Computed properties of La2O2Te (P-3m1)

La2O2Te was derived from Sm2O2S (P-3m1) by replacing Sm by Ce, then replacing S by Te, then replacing Ce by La.

Method
PBEsol: plane-wave DFT (our DFT code), gave the structure
HSE06: hybrid DFT (our DFT code), relaxed for itself
PBEsol+SOC: plane-wave DFT (VASP), at the PBEsol geometry
SevenNet-l3i5: machine-learned potential, relaxed for itself

Computing times, on virtual CPUs of a shared AMD EPYC server
Method | k-points | One run
PBEsol (our DFT code) | 11×11×5 | 25 s on 1 CPU
PBEsol+SOC (VASP) | 11×11×5 | not given
TM (VASP) | 11×11×5 | not given
r2SCAN (our DFT code) | 11×11×5 | 24 s on 1 CPU
r2SCAN (VASP) | 11×11×5 | not given
HSE06 (our DFT code) | 10×10×5 | 1.8 min on 16 CPUs
HISS (our DFT code) | 10×10×5 | 2.5 min on 16 CPUs
SevenNet-l3i5 | n/a | under 1 s on 1 CPU
One run is the wall time to compute the 5-atom cell from scratch, at fixed geometry with those k-points, plus any analysis of its bands, orbitals and charges, which differs between methods.

Structure
The crystal is trigonal (P-3m1). Its primitive cell in extended XYZ format, in Å:
5
Lattice="4.0994 0 0 -2.0497 3.5502 0 0 0 7.5029" pbc="T T T"
O 0 2.367 4.634
O 2.05 1.183 2.869
Te 0 0 0
La 0 2.367 2.262
La 2.05 1.183 5.241

La has 4 O at 2.37 to 2.44 and 3 Te at 3.27 Å.

Properties
Property | Method and value
Band gap (eV) | PBEsol gives 1.11, HSE06 gives 2.02, PBEsol+SOC gives 0.87
Formation energy (eV/atom) | PBEsol gives −2.947, HSE06 gives −3.079, SevenNet-l3i5 gives −2.959
Volume per atom (Å³) | PBEsol gives 21.84, HSE06 gives 22.42, SevenNet-l3i5 gives 22.83
Bulk modulus (GPa) | PBEsol gives 89, SevenNet-l3i5 gives 68
Harmonic-mean electron mass (m_e) | PBEsol gives 0.704, PBEsol+SOC gives 0.689
Harmonic-mean hole mass (m_e) | PBEsol gives 0.54, HSE06 gives 0.50, PBEsol+SOC gives 0.49
Shear modulus (GPa) | PBEsol gives 47, SevenNet-l3i5 gives 33
Debye temperature from elasticity (K) | PBEsol gives 314, SevenNet-l3i5 gives 268

In PBEsol the gap is indirect; the valence edge is mainly Te p.

Experiment
A sample of this composition has been made, with a cell that fits I4/mmm (Weber et al., 1999).

Stability
At 0 K, PBEsol finds no imaginary vibration at the zone centre.